Relaxed structures: TiSi3O8

In TiSi3O8, one Ti atom in 4 was replaced by Nb, Er or Yb. All runs used one cell of 48 atoms, in which the atoms and the lattice relaxed.

Nb substituting for Ti in TiSi3O8 (P2/m), 1 in 4, spin-polarized, relaxed in PBEsol:
{"group": "C2/m", "cell": {"a": 8.625, "b": 10.919, "c": 9.702, "beta": 116.29}, "sites": [["Nb", "2c", 0, 0, 0.5], ["O", "4i", 0.0697, 0.5, 0.3296], ["O", "4i", 0.0706, 0, 0.3285], ["O", "4i", 0.1668, 0.5, 0.1432], ["O", "4i", 0.1672, 0, 0.1427], ["O", "8j", 0.0692, 0.2495, 0.3293], ["O", "8j", 0.1084, 0.1249, 0.9053], ["O", "8j", 0.1096, 0.375, 0.906], ["O", "8j", 0.1658, 0.3754, 0.6104], ["O", "8j", 0.1666, 0.2503, 0.1423], ["O", "8j", 0.168, 0.1266, 0.6115], ["Si", "4e", 0.25, 0.25, 0], ["Si", "4i", 0.2492, 0, 0.9992], ["Si", "8j", 0.1141, 0.3749, 0.2361], ["Si", "8j", 0.118, 0.1261, 0.2359], ["Ti", "2d", 0, 0.5, 0.5], ["Ti", "4h", 0, 0.2545, 0.5]]}

Er substituting for Ti in TiSi3O8 (P2/m), 1 in 4, spin-polarized, relaxed in PBEsol:
{"group": "C2/m", "cell": {"a": 8.619, "b": 11.027, "c": 9.72, "beta": 115.99}, "sites": [["Er", "2c", 0, 0, 0.5], ["O", "4i", 0.0249, 0, 0.8533], ["O", "4i", 0.0307, 0.5, 0.8606], ["O", "4i", 0.2436, 0.5, 0.668], ["O", "4i", 0.2471, 0.5, 0.3187], ["O", "8j", 0.0257, 0.2513, 0.8591], ["O", "8j", 0.052, 0.3777, 0.3898], ["O", "8j", 0.0571, 0.1397, 0.3863], ["O", "8j", 0.2, 0.1247, 0.0932], ["O", "8j", 0.2027, 0.3745, 0.0931], ["O", "8j", 0.2409, 0.2481, 0.6732], ["Si", "4e", 0.25, 0.25, 0], ["Si", "4i", 0.2478, 0, 0.9986], ["Si", "8j", 0.1157, 0.3751, 0.2331], ["Si", "8j", 0.121, 0.1265, 0.237], ["Ti", "2d", 0, 0.5, 0.5], ["Ti", "4h", 0, 0.2543, 0.5]]}

Yb substituting for Ti in TiSi3O8 (P2/m), 1 in 4, spin-polarized, relaxed in PBEsol:
{"group": "C2/m", "cell": {"a": 8.616, "b": 11.03, "c": 9.713, "beta": 115.88}, "sites": [["O", "4i", 0.0255, 0, 0.8534], ["O", "4i", 0.0318, 0.5, 0.8613], ["O", "4i", 0.2448, 0.5, 0.6678], ["O", "4i", 0.2463, 0.5, 0.3182], ["O", "8j", 0.0261, 0.2515, 0.8595], ["O", "8j", 0.0511, 0.3783, 0.389], ["O", "8j", 0.0559, 0.1413, 0.3852], ["O", "8j", 0.1995, 0.1247, 0.0932], ["O", "8j", 0.2025, 0.3744, 0.0931], ["O", "8j", 0.2415, 0.248, 0.6735], ["Si", "4e", 0.25, 0.25, 0], ["Si", "4i", 0.2477, 0, 0.9985], ["Si", "8j", 0.1153, 0.3755, 0.234], ["Si", "8j", 0.1204, 0.1266, 0.2375], ["Ti", "2d", 0, 0.5, 0.5], ["Ti", "4h", 0, 0.2526, 0.5], ["Yb", "2c", 0, 0, 0.5]]}
